Orthorhombic Mg8Au3Sn2 from first principles

The starting structure is a calculated one from the Alexandria database (agm005639979).

r2SCAN: meta-GGA DFT (our DFT code), gave the structure
PBEsol: plane-wave DFT (our DFT code), relaxed for itself
MACE-MPA-0: machine-learned potential, relaxed for itself
N12-SX: hybrid DFT (VASP), at the r2SCAN geometry

Computing times, on virtual CPUs of a shared AMD EPYC server
Method | k-points | One run
r2SCAN (our DFT code) | 4×4×7 | 92 s on 1 CPU
r2SCAN (VASP) | 4×4×7 | not given
PBEsol (our DFT code) | 4×4×7 | 58 s on 1 CPU
r2SCAN+D3(BJ) (our DFT code) | 4×4×7 | 74 s on 2 CPUs
TM (VASP) | 4×4×7 | not given
HSE06 (our DFT code) | 4×4×7 | 59 s on 8 CPUs
N12-SX (VASP) | 4×4×8 | not given
MACE-MPA-0 | n/a | under 1 s on 1 CPU
One run is the wall time to compute the 13-atom cell from scratch, at fixed geometry with those k-points, plus any analysis of its bands, orbitals and charges, which differs between methods. N12-SX (VASP) takes its exact exchange from every second k-point along each axis.

N12-SX tends to make a metal's bands too wide and its moments too large, so a GGA is often nearer to measurement. N12-SX is a screened hybrid of the Minnesota family, on a nonseparable gradient form that was fitted to molecules and solids. The density of states is a broadened average over interpolated bands, and can be 20% or more from the value at the Fermi level itself.

The crystal is orthorhombic (Cmmm). Its primitive cell in extended XYZ format, in Å:
13
Lattice="4.6028 -6.8359 0 4.6028 6.8359 0 0 0 4.6013" pbc="T T T"
Mg 4.603 -5.292 0
Mg 4.603 5.292 0
Mg 4.603 -1.695 0
Mg 4.603 1.695 0
Mg 6.89 -1.633 2.301
Mg 2.316 1.633 2.301
Mg 6.89 1.633 2.301
Mg 2.316 -1.633 2.301
Sn 4.603 -3.523 2.301
Sn 4.603 3.523 2.301
Au 4.603 0 2.301
Au 2.334 0 0
Au 6.871 0 0

Property | r2SCAN | PBEsol | MACE-MPA-0 | N12-SX
Formation energy (eV/atom) | −0.370 | −0.349 | −0.352 | n/a
Volume per atom (Å³) | 22.27 | 22.06 | 22.98 | n/a
Bulk modulus (GPa) | n/a | 55 | 46 | n/a
Density of states within 0.4 eV of E_F (states/eV per atom) | 0.29 | 0.31 | n/a | 0.24
Shear modulus (GPa) | n/a | 26 | 21 | n/a
Debye temperature from elasticity (K) | n/a | 250 | 223 | n/a
Highest phonon at Γ (cm⁻¹) | n/a | 274 | 241 | n/a

It has no band gap in r2SCAN. It has none in HSE06 or N12-SX either.

At 0 K, PBEsol finds no imaginary vibration at the zone centre.